Relaxed structures: SnSi7Ge8

In SnSi7Ge8, a fraction x of the Ge atoms was replaced by C. Every composition used one cell of 16 atoms with 8 of these sites, and the atoms and the lattice relaxed.

SnSi7Ge8 (F-43m), relaxed in r2SCAN (our DFT code):
{"group": "F-43m", "cell": {"a": 11.236}, "sites": [["Ge", "16e", 0.119, 0.119, 0.619], ["Ge", "16e", 0.1252, 0.1252, 0.1252], ["Si", "4c", 0.25, 0.25, 0.25], ["Si", "24f", 0, 0, 0.2505], ["Sn", "4d", 0.25, 0.25, 0.75]]}

SnSi7Ge8 (F-43m), relaxed in PBE (CP2K):
{"group": "F-43m", "cell": {"a": 11.38}, "sites": [["Ge", "16e", 0.119, 0.119, 0.619], ["Ge", "16e", 0.1252, 0.1252, 0.1252], ["Si", "4c", 0.25, 0.25, 0.25], ["Si", "24f", 0, 0, 0.2506], ["Sn", "4d", 0.25, 0.25, 0.75]]}

SnSi7Ge3C5 (Cm), relaxed in r2SCAN (our DFT code):
{"group": "Cm", "cell": {"a": 11.971, "b": 6.977, "c": 6.683, "beta": 123.61}, "sites": [["C", "2a", 0.1251, 0, 0.3772], ["C", "4b", 0.3753, 0.2532, 0.8756], ["C", "4b", 0.382, 0.2288, 0.386], ["Ge", "2a", 0.1106, 0.5, 0.8354], ["Ge", "2a", 0.113, 0.5, 0.3784], ["Ge", "2a", 0.125, 0, 0.8776], ["Si", "2a", 0.2592, 0, 0.7343], ["Si", "2a", 0.2637, 0, 0.289], ["Si", "2a", 0.2836, 0.5, 0.7819], ["Si", "4b", 0.4745, 0.253, 0.7261], ["Si", "4b", 0.4889, 0.2757, 0.2411], ["Sn", "2a", 0.2783, 0.5, 0.2686]]}

SnSi7Ge3C5 (Cm), relaxed in PBE (CP2K):
{"group": "Cm", "cell": {"a": 12.087, "b": 7.038, "c": 6.631, "beta": 123.13}, "sites": [["C", "2a", 0.1251, 0, 0.3751], ["C", "4b", 0.3771, 0.2336, 0.3784], ["C", "4b", 0.38, 0.2486, 0.8783], ["Ge", "2a", 0.1082, 0.5, 0.3992], ["Ge", "2a", 0.1087, 0.5, 0.8215], ["Ge", "2a", 0.1268, 0, 0.8739], ["Si", "2a", 0.263, 0, 0.2889], ["Si", "2a", 0.2637, 0, 0.7322], ["Si", "2a", 0.2993, 0.5, 0.8062], ["Si", "4b", 0.474, 0.2551, 0.7199], ["Si", "4b", 0.4876, 0.2811, 0.2407], ["Sn", "2a", 0.2678, 0.5, 0.2683]]}

SnSi7C8 (F-43m), relaxed in PBE (CP2K):
{"group": "F-43m", "cell": {"a": 8.935}, "sites": [["C", "16e", 0.1154, 0.1154, 0.6154], ["C", "16e", 0.125, 0.125, 0.125], ["Si", "4c", 0.25, 0.25, 0.25], ["Si", "24f", 0, 0, 0.252], ["Sn", "4d", 0.25, 0.25, 0.75]]}
